Relaxed structures: Hf2ZrTiO8

One point defect at a time was put into Hf2ZrTiO8: Hf vacancy (4-fold site); Ti-on-Hf antisite (4-fold site); H interstitial. The perfect cell has 24 atoms. Its lattice was held, and the atoms relaxed.

A neutral Hf vacancy (4-fold site) in Hf2ZrTiO8 (I-4), 24-atom cell, spin-polarized, relaxed in PBE (VASP):
23
Lattice="-2.524 2.524 5.2447 2.524 -2.524 5.2447 5.0481 5.0481 0" pbc="T T T"
O 4.113 3.806 0.797
O 1.207 1.073 1.099
Zr 2.524 0 2.64
Zr 2.524 5.048 2.739
O 4.119 4.079 3.48
O 1.267 1.09 3.886
O 3.754 1.454 4.248
O 6.342 3.594 4.248
O 1.538 3.755 4.375
O 3.51 6.341 4.375
Ti 2.636 -2.326 5.207
Hf 0.008 0.069 5.225
Ti 2.413 2.326 5.207
Hf -0.008 4.979 5.225
O 3.459 3.766 6.042
O 1.318 1.451 6.344
O 4.187 1.223 6.668
O 5.909 3.825 6.668
O -0.996 1 6.931
O 0.996 4.048 6.931
Hf 2.524 5.048 7.811
O 3.453 3.493 8.725
O 1.257 1.434 9.131

A neutral Ti-on-Hf antisite (4-fold site) in Hf2ZrTiO8 (I-4), 24-atom cell, relaxed in PBE (VASP):
24
Lattice="-2.524 2.524 5.2447 2.524 -2.524 5.2447 5.0481 5.0481 0" pbc="T T T"
O 1.281 0.969 0.846
O 3.778 4.022 0.988
Hf 5.048 2.524 2.637
Zr 2.524 5.048 2.667
O 0.93 1.138 3.487
O 4.049 3.945 3.627
O 1.496 -1.257 4.308
O 3.552 1.257 4.308
O 1.544 3.814 4.345
O 3.504 6.282 4.345
Hf 0.001 0.033 5.244
Ti 2.557 2.543 5.242
Ti 7.539 2.505 5.242
Hf -0.001 5.015 5.244
O 1.243 1.555 6.09
O 3.794 3.55 6.232
O 1.072 4.067 6.915
O 3.976 6.029 6.915
O 1.163 -0.937 6.953
O 3.885 0.937 6.953
Zr 0 2.524 7.828
Ti 2.524 0 7.852
O 1.594 1.386 8.731
O 3.523 3.627 8.872

A neutral H interstitial in Hf2ZrTiO8 (I-4), 24-atom cell, spin-polarized, relaxed in PBE (VASP):
25
Lattice="-2.524 2.524 5.2447 2.524 -2.524 5.2447 5.0481 5.0481 0" pbc="T T T"
O 4.046 3.766 0.925
O 1.118 1.215 0.981
O 1.686 3.416 1.899
H 2.312 2.778 2.344
Hf 5.088 2.654 2.531
Zr 2.555 -0.013 2.721
O 3.993 3.982 3.607
O 1.106 1.197 3.658
O 1.407 -1.259 4.203
O -1.367 1.377 4.168
O 3.646 1.279 4.444
O 1.489 3.854 4.389
Ti 2.501 -2.478 5.246
Hf 0.024 0.006 5.196
Ti 2.521 2.528 5.232
Hf 0.038 5.026 5.234
O 1.525 1.294 6.272
O 3.69 3.602 6.281
O -0.953 1.072 6.821
O 6.117 3.88 6.768
O 1.017 4.035 7.034
Hf 2.391 -0.102 7.816
Zr 4.99 2.695 8.017
O 1.541 1.426 8.855
O 3.531 3.738 8.891
